Relaxed structures: AmBi

In AmBi, every Am atom was replaced by Sc, La or Lu. Each began in the structure of AmBi, and the atoms and the lattice relaxed within its symmetry.

AmBi (R-3m), spin-polarized, relaxed in vdW-DF2 (VASP):
{"group": "R-3m", "cell": {"a": 4.756, "c": 11.695}, "sites": [["Am", "3a", 0, 0, 0], ["Bi", "3b", 0, 0, 0.5]]}

AmBi (R-3m), spin-polarized, relaxed in r2SCAN (VASP):
{"group": "R-3m", "cell": {"a": 4.574, "c": 11.313}, "sites": [["Am", "3a", 0, 0, 0], ["Bi", "3b", 0, 0, 0.5]]}

ScBi (Fm-3m), relaxed in vdW-DF2 (VASP):
{"group": "Fm-3m", "cell": {"a": 6.184}, "sites": [["Bi", "4b", 0, 0, 0.5], ["Sc", "4a", 0, 0, 0]]}

LaBi (started in Fm-3m), relaxed in vdW-DF2 (VASP):
{"group": "R-3m", "cell": {"a": 4.84, "c": 11.852}, "sites": [["Bi", "3b", 0, 0, 0.5], ["La", "3a", 0, 0, 0]]}

LaBi (started in Fm-3m), relaxed in LDA (our DFT code):
{"group": "R-3m", "cell": {"a": 4.597, "c": 11.265}, "sites": [["Bi", "3b", 0, 0, 0.5], ["La", "3a", 0, 0, 0]]}

LaBi (Fm-3m), relaxed in r2SCAN (VASP):
{"group": "Fm-3m", "cell": {"a": 6.656}, "sites": [["Bi", "4b", 0, 0, 0.5], ["La", "4a", 0, 0, 0]]}

LuBi (started in Fm-3m), relaxed in vdW-DF2 (VASP):
{"group": "R-3m", "cell": {"a": 4.532, "c": 11.106}, "sites": [["Bi", "3b", 0, 0, 0.5], ["Lu", "3a", 0, 0, 0]]}

LuBi (started in Fm-3m), relaxed in LDA (our DFT code):
{"group": "R-3m", "cell": {"a": 4.285, "c": 10.499}, "sites": [["Bi", "3b", 0, 0, 0.5], ["Lu", "3a", 0, 0, 0]]}

ScBi (R-3m), held on the lattice of AmBi, relaxed in PBEsol (our DFT code):
{"group": "R-3m", "cell": {"a": 4.49, "c": 11.118}, "sites": [["Bi", "3b", 0, 0, 0.5], ["Sc", "3a", 0, 0, 0]]}

ScBi (R-3m), held on the lattice of AmBi, relaxed in vdW-DF2 (VASP):
{"group": "R-3m", "cell": {"a": 4.756, "c": 11.695}, "sites": [["Bi", "3b", 0, 0, 0.5], ["Sc", "3a", 0, 0, 0]]}

ScBi (R-3m), held on the lattice of AmBi, relaxed in LDA (our DFT code):
{"group": "R-3m", "cell": {"a": 4.431, "c": 10.971}, "sites": [["Bi", "3b", 0, 0, 0.5], ["Sc", "3a", 0, 0, 0]]}

ScBi (R-3m), held on the lattice of AmBi, relaxed in r2SCAN (VASP):
{"group": "R-3m", "cell": {"a": 4.574, "c": 11.312}, "sites": [["Bi", "3b", 0, 0, 0.5], ["Sc", "3a", 0, 0, 0]]}
